Computed properties of NbMoRu2 (Cmmm)

The starting structure is that of NbRu (P4/mmm), with 1/2 of the Nb replaced by Mo in one ordered arrangement.

Method
We optimised the atoms and lattice with plane-wave PBEsol in our DFT code, keeping the symmetry. For comparison we relaxed it with the machine-learned potential MACE-MPA-0 and PW91 (VASP).

Computing times, on virtual CPUs of a shared Intel Xeon (Granite Rapids) server
Method | k-points | One run
PBEsol (our DFT code) | 9×9×14 | 1.7 min on 1 CPU
PW91 (VASP) | 9×9×14 | not given
r2SCAN (VASP) | 9×9×14 | not given
MACE-MPA-0 | n/a | under 1 s on 1 CPU
One run is the wall time to compute the 4-atom cell from scratch, at fixed geometry with those k-points, plus any analysis of its bands, orbitals and charges, which differs between methods.

A machine-learned potential finds that this structure, once disturbed, distorts and gains at least 33 meV per atom. The density of states is a broadened average over interpolated bands, and can be 20% or more from the value at the Fermi level itself.

Properties
Formation energy (eV/atom): PBEsol gives −0.004, MACE-MPA-0 gives −0.029, PW91 gives 0.001
Volume per atom (Å³): PBEsol gives 14.87, MACE-MPA-0 gives 15.53, PW91 gives 15.47
Bulk modulus (GPa): PBEsol gives 274, MACE-MPA-0 gives 218
Density of states at E_F (states/eV per atom): PBEsol gives 1.12, PW91 gives 1.19
Shear modulus (GPa): PBEsol gives 72, MACE-MPA-0 gives 58
Debye temperature from elasticity (K): PBEsol gives 351, MACE-MPA-0 gives 317
Highest phonon at Γ (cm⁻¹): PBEsol gives 236, MACE-MPA-0 gives 168

It has no band gap in PBEsol, and the states at the Fermi level are mainly Ru d and Mo d.

Stability
At 0 K, PBEsol finds no imaginary vibration at the zone centre, though MACE-MPA-0 finds it unstable, with imaginary vibration at the zone centre (down to 51i cm⁻¹).

Structure
The crystal is orthorhombic (Cmmm). Its primitive cell in JSON:
{"lattice_angstrom": [[2.8328, -3.6998, 0.0], [2.8328, 3.6998, 0.0], [0.0, 0.0, 2.8381]], "species": ["Nb", "Mo", "Ru", "Ru"], "fractional": [[0.5, 0.5, 0.0], [0.0, 0.0, 0.0], [0.5, 0.0, 0.5], [0.0, 0.5, 0.5]]}